Relaxed structures: CdZr3O

In CdZr3O, every O atom was replaced by N, S or Se. Each began in the structure of CdZr3O, and the atoms and the lattice relaxed within its symmetry.

CdZr3O (Cmcm), relaxed in r2SCAN+D3(BJ)-ATM:
{"group": "Cmcm", "cell": {"a": 3.373, "b": 11.568, "c": 9.252}, "sites": [["Cd", "4c", 0, 0.2483, 0.75], ["O", "4a", 0, 0, 0], ["Zr", "4c", 0, 0.0353, 0.25], ["Zr", "8f", 0, 0.3746, 0.0328]]}

CdZr3N (Cmcm), relaxed in PBEsol:
{"group": "Cmcm", "cell": {"a": 3.312, "b": 11.875, "c": 9.074}, "sites": [["Cd", "4c", 0, 0.2559, 0.75], ["N", "4a", 0, 0, 0], ["Zr", "4c", 0, 0.0355, 0.25], ["Zr", "8f", 0, 0.3791, 0.0406]]}

CdZr3N (Cmcm), relaxed in r2SCAN+D3(BJ)-ATM:
{"group": "Cmcm", "cell": {"a": 3.344, "b": 11.893, "c": 9.142}, "sites": [["Cd", "4c", 0, 0.2547, 0.75], ["N", "4a", 0, 0, 0], ["Zr", "4c", 0, 0.0361, 0.25], ["Zr", "8f", 0, 0.3785, 0.0401]]}

CdZr3N (Cmcm), relaxed in HSE06:
{"group": "Cmcm", "cell": {"a": 3.334, "b": 11.953, "c": 9.168}, "sites": [["Cd", "4c", 0, 0.2546, 0.75], ["N", "4a", 0, 0, 0], ["Zr", "4c", 0, 0.0348, 0.25], ["Zr", "8f", 0, 0.3798, 0.0386]]}

CdZr3S (Cmcm), relaxed in PBEsol:
{"group": "Cmcm", "cell": {"a": 3.589, "b": 11.744, "c": 9.636}, "sites": [["Cd", "4c", 0, 0.2551, 0.75], ["S", "4a", 0, 0, 0], ["Zr", "4c", 0, 0.043, 0.25], ["Zr", "8f", 0, 0.3598, 0.0482]]}

CdZr3S (Cmcm), relaxed in r2SCAN+D3(BJ)-ATM:
{"group": "Cmcm", "cell": {"a": 3.605, "b": 11.89, "c": 9.69}, "sites": [["Cd", "4c", 0, 0.2553, 0.75], ["S", "4a", 0, 0, 0], ["Zr", "4c", 0, 0.0439, 0.25], ["Zr", "8f", 0, 0.3596, 0.0482]]}

CdZr3S (Cmcm), relaxed in HSE06:
{"group": "Cmcm", "cell": {"a": 3.617, "b": 11.886, "c": 9.697}, "sites": [["Cd", "4c", 0, 0.254, 0.75], ["S", "4a", 0, 0, 0], ["Zr", "4c", 0, 0.0426, 0.25], ["Zr", "8f", 0, 0.3618, 0.0461]]}

CdZr3Se (Cmcm), relaxed in PBEsol:
{"group": "Cmcm", "cell": {"a": 3.462, "b": 12.661, "c": 9.845}, "sites": [["Cd", "4c", 0, 0.2615, 0.75], ["Se", "4a", 0, 0, 0], ["Zr", "4c", 0, 0.051, 0.25], ["Zr", "8f", 0, 0.3456, 0.0478]]}

CdZr3Se (Cmcm), relaxed in r2SCAN+D3(BJ)-ATM:
{"group": "Cmcm", "cell": {"a": 3.477, "b": 12.858, "c": 9.875}, "sites": [["Cd", "4c", 0, 0.2619, 0.75], ["Se", "4a", 0, 0, 0], ["Zr", "4c", 0, 0.0526, 0.25], ["Zr", "8f", 0, 0.345, 0.0476]]}

CdZr3Se (Cmcm), relaxed in HSE06:
{"group": "Cmcm", "cell": {"a": 3.444, "b": 13.019, "c": 9.887}, "sites": [["Cd", "4c", 0, 0.2643, 0.75], ["Se", "4a", 0, 0, 0], ["Zr", "4c", 0, 0.0497, 0.25], ["Zr", "8f", 0, 0.3451, 0.0456]]}
